Relaxed structures: Ag3CuZn12

The amount of Cd in Ag3CuZn12 was varied, by putting it in place of one Zn atom (site 2 of 5) in cells of 32 and 16 atoms. In each cell the atoms and the lattice relaxed.

Ag3CuZn12 (P4/mmm), relaxed in HISS:
{"group": "P4/mmm", "cell": {"a": 3.93, "c": 15.375}, "sites": [["Ag", "1b", 0, 0, 0.5], ["Ag", "2g", 0, 0, 0.2438], ["Cu", "1a", 0, 0, 0], ["Zn", "1c", 0.5, 0.5, 0], ["Zn", "1d", 0.5, 0.5, 0.5], ["Zn", "2h", 0.5, 0.5, 0.2448], ["Zn", "4i", 0, 0.5, 0.1155], ["Zn", "4i", 0, 0.5, 0.3719]]}

Ag3CuZn12 (P4/mmm), relaxed in HSE06:
{"group": "P4/mmm", "cell": {"a": 3.947, "c": 15.439}, "sites": [["Ag", "1b", 0, 0, 0.5], ["Ag", "2g", 0, 0, 0.244], ["Cu", "1a", 0, 0, 0], ["Zn", "1c", 0.5, 0.5, 0], ["Zn", "1d", 0.5, 0.5, 0.5], ["Zn", "2h", 0.5, 0.5, 0.245], ["Zn", "4i", 0, 0.5, 0.1157], ["Zn", "4i", 0, 0.5, 0.372]]}

Cd substituting for Zn (site 2 of 5) in Ag3CuZn12 (P4/mmm), 4.17% Cd, relaxed in r2SCAN:
{"group": "I4/mmm", "cell": {"a": 5.505, "c": 30.829}, "sites": [["Ag", "4c", 0, 0.5, 0], ["Ag", "8g", 0, 0.5, 0.1297], ["Cd", "2b", 0, 0, 0.5], ["Cu", "4d", 0, 0.5, 0.25], ["Zn", "2a", 0, 0, 0], ["Zn", "4e", 0, 0, 0.1299], ["Zn", "4e", 0, 0, 0.25], ["Zn", "4e", 0, 0, 0.3715], ["Zn", "16m", 0.2452, 0.2452, 0.0663], ["Zn", "16m", 0.2495, 0.2495, 0.3068]]}

Cd substituting for Zn (site 2 of 5) in Ag3CuZn12 (P4/mmm), 4.17% Cd, relaxed in PBEsol:
{"group": "I4/mmm", "cell": {"a": 5.475, "c": 30.626}, "sites": [["Ag", "4c", 0, 0.5, 0], ["Ag", "8g", 0, 0.5, 0.1295], ["Cd", "2b", 0, 0, 0.5], ["Cu", "4d", 0, 0.5, 0.25], ["Zn", "2a", 0, 0, 0], ["Zn", "4e", 0, 0, 0.1296], ["Zn", "4e", 0, 0, 0.25], ["Zn", "4e", 0, 0, 0.3718], ["Zn", "16m", 0.2454, 0.2454, 0.0661], ["Zn", "16m", 0.2495, 0.2495, 0.3071]]}

Cd substituting for Zn (site 2 of 5) in Ag3CuZn12 (P4/mmm), 8.33% Cd, relaxed in r2SCAN:
{"group": "P4/mmm", "cell": {"a": 3.932, "c": 15.343}, "sites": [["Ag", "1b", 0, 0, 0.5], ["Ag", "2g", 0, 0, 0.2383], ["Cd", "1d", 0.5, 0.5, 0.5], ["Cu", "1a", 0, 0, 0], ["Zn", "1c", 0.5, 0.5, 0], ["Zn", "2h", 0.5, 0.5, 0.2399], ["Zn", "4i", 0, 0.5, 0.1126], ["Zn", "4i", 0, 0.5, 0.3629]]}

Cd substituting for Zn (site 2 of 5) in Ag3CuZn12 (P4/mmm), 8.33% Cd, relaxed in PBEsol:
{"group": "P4/mmm", "cell": {"a": 3.909, "c": 15.249}, "sites": [["Ag", "1b", 0, 0, 0.5], ["Ag", "2g", 0, 0, 0.2391], ["Cd", "1d", 0.5, 0.5, 0.5], ["Cu", "1a", 0, 0, 0], ["Zn", "1c", 0.5, 0.5, 0], ["Zn", "2h", 0.5, 0.5, 0.2406], ["Zn", "4i", 0, 0.5, 0.1133], ["Zn", "4i", 0, 0.5, 0.3638]]}

Cd substituting for Zn (site 2 of 5) in Ag3CuZn12 (P4/mmm), 8.33% Cd, relaxed in HISS:
{"group": "P4/mmm", "cell": {"a": 3.974, "c": 15.465}, "sites": [["Ag", "1b", 0, 0, 0.5], ["Ag", "2g", 0, 0, 0.2387], ["Cd", "1d", 0.5, 0.5, 0.5], ["Cu", "1a", 0, 0, 0], ["Zn", "1c", 0.5, 0.5, 0], ["Zn", "2h", 0.5, 0.5, 0.2404], ["Zn", "4i", 0, 0.5, 0.1131], ["Zn", "4i", 0, 0.5, 0.3633]]}

Cd substituting for Zn (site 2 of 5) in Ag3CuZn12 (P4/mmm), 8.33% Cd, relaxed in HSE06:
{"group": "P4/mmm", "cell": {"a": 3.992, "c": 15.53}, "sites": [["Ag", "1b", 0, 0, 0.5], ["Ag", "2g", 0, 0, 0.2391], ["Cd", "1d", 0.5, 0.5, 0.5], ["Cu", "1a", 0, 0, 0], ["Zn", "1c", 0.5, 0.5, 0], ["Zn", "2h", 0.5, 0.5, 0.2407], ["Zn", "4i", 0, 0.5, 0.1134], ["Zn", "4i", 0, 0.5, 0.3636]]}
